Relaxed structures: ZrPdAg

In ZrPdAg, every Pd atom was replaced by Cu, Zn or Au. Each began in the structure of ZrPdAg, and the atoms and the lattice relaxed within its symmetry.

ZrPdAg (I4mm), relaxed in AM05 (VASP):
{"group": "I4mm", "cell": {"a": 3.475, "c": 8.677}, "sites": [["Ag", "2a", 0, 0, 0.3243], ["Pd", "2a", 0, 0, 0.6546], ["Zr", "2a", 0, 0, 0.9994]]}

ZrPdAg (I4mm), relaxed in mBEEF (VASP):
{"group": "I4mm", "cell": {"a": 3.501, "c": 8.724}, "sites": [["Ag", "2a", 0, 0, 0.3247], ["Pd", "2a", 0, 0, 0.6533], ["Zr", "2a", 0, 0, 0.0001]]}

ZrCuAg (I4mm), relaxed in PBEsol (our DFT code):
{"group": "I4mm", "cell": {"a": 3.371, "c": 8.784}, "sites": [["Ag", "2a", 0, 0, 0.314], ["Cu", "2a", 0, 0, 0.6655], ["Zr", "2a", 0, 0, 0.9987]]}

ZrCuAg (I4mm), relaxed in AM05 (VASP):
{"group": "I4mm", "cell": {"a": 3.366, "c": 8.809}, "sites": [["Ag", "2a", 0, 0, 0.3136], ["Cu", "2a", 0, 0, 0.666], ["Zr", "2a", 0, 0, 0.9986]]}

ZrCuAg (I4mm), relaxed in r2SCAN+SOC (our DFT code):
{"group": "I4mm", "cell": {"a": 3.399, "c": 8.864}, "sites": [["Ag", "2a", 0, 0, 0.3138], ["Cu", "2a", 0, 0, 0.6652], ["Zr", "2a", 0, 0, 0.9992]]}

ZrCuAg (I4mm), relaxed in mBEEF (VASP):
{"group": "I4mm", "cell": {"a": 3.401, "c": 8.814}, "sites": [["Ag", "2a", 0, 0, 0.3148], ["Cu", "2a", 0, 0, 0.6643], ["Zr", "2a", 0, 0, 0.999]]}

ZrZnAg (I4mm), relaxed in PBEsol (our DFT code):
{"group": "I4mm", "cell": {"a": 3.035, "c": 11.29}, "sites": [["Ag", "2a", 0, 0, 0.3111], ["Zn", "2a", 0, 0, 0.6679], ["Zr", "2a", 0, 0, 0.9992]]}

ZrZnAg (I4mm), relaxed in AM05 (VASP):
{"group": "I4mm", "cell": {"a": 3.038, "c": 11.282}, "sites": [["Ag", "2a", 0, 0, 0.3112], ["Zn", "2a", 0, 0, 0.668], ["Zr", "2a", 0, 0, 0.999]]}

ZrZnAg (I4mm), relaxed in r2SCAN+SOC (our DFT code):
{"group": "I4mm", "cell": {"a": 3.101, "c": 11.151}, "sites": [["Ag", "2a", 0, 0, 0.3103], ["Zn", "2a", 0, 0, 0.6682], ["Zr", "2a", 0, 0, 0.9997]]}

ZrZnAg (I4mm), relaxed in mBEEF (VASP):
{"group": "I4mm", "cell": {"a": 3.128, "c": 10.981}, "sites": [["Ag", "2a", 0, 0, 0.3108], ["Zn", "2a", 0, 0, 0.6687], ["Zr", "2a", 0, 0, 0.9987]]}

ZrAuAg (I4mm), relaxed in AM05 (VASP):
{"group": "I4mm", "cell": {"a": 3.524, "c": 8.789}, "sites": [["Ag", "2a", 0, 0, 0.3213], ["Au", "2a", 0, 0, 0.6619], ["Zr", "2a", 0, 0, 0.995]]}

ZrAuAg (I4mm), relaxed in r2SCAN+SOC (our DFT code):
{"group": "I4mm", "cell": {"a": 3.564, "c": 8.834}, "sites": [["Ag", "2a", 0, 0, 0.3215], ["Au", "2a", 0, 0, 0.6611], ["Zr", "2a", 0, 0, 0.9956]]}

ZrAuAg (I4mm), relaxed in mBEEF (VASP):
{"group": "I4mm", "cell": {"a": 3.551, "c": 8.789}, "sites": [["Ag", "2a", 0, 0, 0.3213], ["Au", "2a", 0, 0, 0.6613], ["Zr", "2a", 0, 0, 0.9956]]}

ZrCuAg (I4mm), held on the lattice of ZrPdAg, relaxed in r2SCAN (our DFT code):
{"group": "I4mm", "cell": {"a": 3.508, "c": 8.758}, "sites": [["Ag", "2a", 0, 0, 0.317], ["Cu", "2a", 0, 0, 0.6628], ["Zr", "2a", 0, 0, 0.9983]]}

ZrCuAg (I4mm), held on the lattice of ZrPdAg, relaxed in PBEsol (our DFT code):
{"group": "I4mm", "cell": {"a": 3.48, "c": 8.671}, "sites": [["Ag", "2a", 0, 0, 0.3173], ["Cu", "2a", 0, 0, 0.6632], ["Zr", "2a", 0, 0, 0.9978]]}

ZrCuAg (I4mm), held on the lattice of ZrPdAg, relaxed in AM05 (VASP):
{"group": "I4mm", "cell": {"a": 3.475, "c": 8.678}, "sites": [["Ag", "2a", 0, 0, 0.3171], ["Cu", "2a", 0, 0, 0.6635], ["Zr", "2a", 0, 0, 0.9976]]}

ZrCuAg (I4mm), held on the lattice of ZrPdAg, relaxed in r2SCAN+SOC (our DFT code):
{"group": "I4mm", "cell": {"a": 3.508, "c": 8.757}, "sites": [["Ag", "2a", 0, 0, 0.3171], ["Cu", "2a", 0, 0, 0.6627], ["Zr", "2a", 0, 0, 0.9984]]}

ZrCuAg (I4mm), held on the lattice of ZrPdAg, relaxed in mBEEF (VASP):
{"group": "I4mm", "cell": {"a": 3.501, "c": 8.725}, "sites": [["Ag", "2a", 0, 0, 0.3174], ["Cu", "2a", 0, 0, 0.6629], ["Zr", "2a", 0, 0, 0.9979]]}
